Relaxed structures: MoReS2Te2

The amount of N in MoReS2Te2 was varied, by putting it in place of one S atom (next to 1 Mo and 2 Re) in cells of 24 and 12 atoms. In each cell the atoms and the lattice relaxed.

N substituting for S (next to 1 Mo and 2 Re) in MoReS2Te2 (Imm2), 12.5% N, relaxed in r2SCAN:
24
Lattice="0 7.0144 0 7.3132 0 -0.0278 0.0389 0 -10.2929" pbc="T T T"
Re 0.065 1.372 -9.29
Re 0.065 5.642 -9.29
S 1.929 0 -8.969
S 5.513 0 -8.992
Te 1.84 3.507 -8.972
Te 5.62 3.507 -8.989
Te 0.043 1.754 -6.51
Te 0.043 5.26 -6.51
S 3.708 1.645 -6.436
S 3.708 5.369 -6.436
Mo 2.296 3.507 -6.126
Mo 5.078 3.507 -6.063
Re 3.651 2.155 -4.148
N 5.138 3.507 -4.097
Re 3.651 4.86 -4.148
Te 1.886 0 -3.807
Te 5.46 0 -3.818
S 1.778 3.507 -3.829
Te 3.699 1.762 -1.388
Te 3.699 5.253 -1.388
S 0.024 1.857 -1.295
S 0.024 5.157 -1.295
Mo 1.419 0 -0.973
Mo 5.949 0 -0.995

N substituting for S (next to 1 Mo and 2 Re) in MoReS2Te2 (Imm2), 12.5% N, relaxed in PBE:
24
Lattice="0 7.0599 0 7.3313 0 -0.0222 0.031 0 -10.3112" pbc="T T T"
Re 0.057 1.381 -9.304
Re 0.057 5.679 -9.304
S 1.928 0 -8.979
S 5.516 0 -8.998
Te 1.832 3.53 -8.987
Te 5.625 3.53 -9.005
S 3.713 1.657 -6.452
Te 0.039 1.774 -6.515
Te 0.039 5.286 -6.515
S 3.713 5.403 -6.452
Mo 2.295 3.53 -6.137
Mo 5.09 3.53 -6.082
Re 3.662 2.169 -4.152
Re 3.662 4.891 -4.152
N 5.149 3.53 -4.104
Te 1.89 0 -3.815
Te 5.467 0 -3.824
S 1.779 3.53 -3.828
Te 3.705 1.763 -1.379
Te 3.705 5.297 -1.379
S 0.023 1.866 -1.301
S 0.023 5.194 -1.301
Mo 1.428 0 -0.976
Mo 5.957 0 -0.994

N substituting for S (next to 1 Mo and 2 Re) in MoReS2Te2 (Imm2), 25% N, relaxed in r2SCAN:
12
Lattice="0 6.9987 0 3.5934 -3.4994 5.1021 3.6869 3.4994 -5.1691" pbc="T T T"
Re 3.686 4.852 -4.157
Re 3.686 9.145 -4.157
Te 3.709 1.767 -1.384
Te 3.709 5.232 -1.384
Mo 5.932 6.999 -1.022
Mo 1.426 6.999 -0.897
N 1.487 0 1.068
S 5.407 0 1.274
Te 1.806 3.499 1.328
Te 5.529 3.499 1.283
S 3.653 -1.637 3.823
S 3.653 1.637 3.823

N substituting for S (next to 1 Mo and 2 Re) in MoReS2Te2 (Imm2), 25% N, relaxed in PBE:
12
Lattice="0 7.0399 0 3.6113 -3.52 5.1201 3.6884 3.52 -5.1754" pbc="T T T"
Re 3.693 4.88 -4.159
Re 3.693 9.2 -4.159
Te 3.716 1.77 -1.375
Te 3.716 5.27 -1.375
Mo 5.943 7.04 -1.017
Mo 1.432 7.04 -0.906
N 1.496 0 1.071
S 5.422 0 1.292
Te 1.809 3.52 1.334
Te 5.543 3.52 1.294
S 3.668 -1.648 3.834
S 3.668 1.648 3.834
